Relaxed structures: Cr2B

Films of Cr2B with (101) faces were cut to different thicknesses. Each has the bulk's composition, and bare surfaces. The in-plane lattice was held at the bulk's, and all atoms relaxed.

The (101) surface of Cr2B (I4/mcm), 6.5 Å film, relaxed in r2SCAN:
12
Lattice="4.1897 0.0019 0 -1.077 4.0489 0 0 0 18.4324" pbc="T T F"
Cr 2.763 2.337 6.683
B 0.663 2.717 6.814
Cr 0.616 0.601 7.086
Cr 2.723 0.111 8.08
B 1.575 1.989 8.4
Cr -0.502 2.511 8.669
Cr 0.629 0.613 9.763
B 2.741 1.137 10.032
Cr 1.594 3.014 10.352
Cr -0.489 2.523 11.346
B 3.654 0.409 11.618
Cr 1.554 0.789 11.749

The (101) surface of Cr2B (I4/mcm), 6.5 Å film, relaxed in PBEsol:
12
Lattice="4.1727 0 0 -1.0745 4.032 0 0 0 18.4324" pbc="T T F"
Cr 2.744 2.315 6.675
B 0.65 2.715 6.838
Cr 0.602 0.596 7.095
Cr 2.709 0.112 8.094
B 1.567 1.987 8.39
Cr -0.501 2.498 8.682
Cr 0.626 0.612 9.751
B 2.731 1.123 10.043
Cr 1.589 2.998 10.339
Cr -0.476 2.515 11.338
B 3.648 0.395 11.594
Cr 1.554 0.795 11.757

The (101) surface of Cr2B (I4/mcm), 8.1 Å film, relaxed in r2SCAN:
15
Lattice="4.1897 0.0019 0 -1.077 4.0489 0 0 0 20.0595" pbc="T T F"
Cr 2.761 2.306 6.676
B 0.655 2.701 6.808
Cr 0.6 0.587 7.099
Cr 2.709 0.094 8.075
B 1.582 1.967 8.406
Cr -0.507 2.495 8.667
Cr 0.597 0.587 9.742
B 2.68 1.126 10.03
Cr 1.619 3.023 10.318
Cr -0.443 2.446 11.393
B 3.776 0.281 11.654
Cr 1.676 0.888 11.984
Cr 1.618 3.026 12.96
B -0.542 3.622 13.252
Cr -0.39 1.506 13.383

The (101) surface of Cr2B (I4/mcm), 8.1 Å film, relaxed in PBEsol:
15
Lattice="4.1727 0 0 -1.0745 4.032 0 0 0 20.0595" pbc="T T F"
Cr 2.738 2.291 6.675
B 0.64 2.703 6.83
Cr 0.584 0.587 7.11
Cr 2.698 0.095 8.089
B 1.573 1.963 8.405
Cr -0.507 2.488 8.678
Cr 0.596 0.584 9.744
B 2.671 1.123 10.03
Cr 1.611 3.011 10.316
Cr -0.438 2.435 11.381
B 3.765 0.278 11.654
Cr 1.671 0.884 11.97
Cr 1.616 3 12.949
B -0.526 3.599 13.23
Cr -0.39 1.489 13.384

The (101) surface of Cr2B (I4/mcm), 9.8 Å film, relaxed in r2SCAN:
18
Lattice="4.1897 0.0019 0 -1.077 4.0489 0 0 0 21.6865" pbc="T T F"
Cr 2.781 2.334 6.662
B 0.675 2.715 6.812
Cr 0.61 0.593 7.09
Cr 2.721 0.118 8.078
B 1.58 1.994 8.366
Cr -0.496 2.501 8.665
Cr 0.624 0.61 9.737
B 2.73 1.114 10.07
Cr 1.636 3.013 10.293
Cr -0.429 2.502 11.394
B 3.743 0.354 11.617
Cr 1.66 0.856 11.949
Cr 1.703 3.014 13.022
B -0.373 3.521 13.32
Cr 3.753 1.35 13.608
Cr 1.674 0.873 14.597
B 0.532 2.8 14.875
Cr 2.616 3.184 15.024

The (101) surface of Cr2B (I4/mcm), 9.8 Å film, relaxed in PBEsol:
18
Lattice="4.1727 0 0 -1.0745 4.032 0 0 0 21.6865" pbc="T T F"
Cr 2.756 2.314 6.665
B 0.658 2.715 6.838
Cr 0.593 0.592 7.103
Cr 2.706 0.118 8.093
B 1.569 1.989 8.371
Cr -0.499 2.494 8.68
Cr 0.62 0.604 9.738
B 2.717 1.111 10.073
Cr 1.627 3.001 10.292
Cr -0.427 2.49 11.395
B 3.73 0.348 11.613
Cr 1.654 0.855 11.948
Cr 1.698 2.997 13.006
B -0.369 3.502 13.316
Cr 3.74 1.341 13.594
Cr 1.681 0.866 14.583
B 0.542 2.776 14.849
Cr 2.616 3.177 15.021

The (101) surface of Cr2B (I4/mcm), 11.4 Å film, relaxed in r2SCAN:
21
Lattice="4.1897 0.0019 0 -1.077 4.0489 0 0 0 23.3136" pbc="T T F"
Cr 2.77 2.314 6.668
B 0.665 2.699 6.805
Cr 0.608 0.584 7.091
Cr 2.715 0.098 8.069
B 1.584 1.969 8.393
Cr -0.498 2.494 8.661
Cr 0.604 0.59 9.741
B 2.7 1.122 10.03
Cr 1.631 3.017 10.303
Cr -0.435 2.469 11.383
B 3.771 0.313 11.657
Cr 1.671 0.852 11.931
Cr 1.668 2.989 13.011
B -0.438 3.534 13.283
Cr 3.777 1.373 13.573
Cr 1.71 0.796 14.653
B 0.668 2.673 14.921
Cr 2.758 3.286 15.245
Cr 3.77 1.375 16.223
B 1.61 1.974 16.509
Cr 0.695 3.908 16.646

The (101) surface of Cr2B (I4/mcm), 11.4 Å film, relaxed in PBEsol:
21
Lattice="4.1727 0 0 -1.0745 4.032 0 0 0 23.3136" pbc="T T F"
Cr 2.747 2.296 6.675
B 0.65 2.701 6.833
Cr 0.594 0.584 7.107
Cr 2.701 0.1 8.088
B 1.573 1.967 8.398
Cr -0.501 2.488 8.678
Cr 0.6 0.587 9.745
B 2.687 1.121 10.037
Cr 1.62 3.006 10.306
Cr -0.431 2.461 11.384
B 3.756 0.31 11.657
Cr 1.664 0.851 11.929
Cr 1.663 2.972 13.008
B -0.433 3.518 13.277
Cr 3.761 1.364 13.569
Cr 1.709 0.79 14.636
B 0.671 2.66 14.915
Cr 2.75 3.269 15.226
Cr 3.76 1.358 16.207
B 1.618 1.957 16.481
Cr 0.687 3.879 16.638
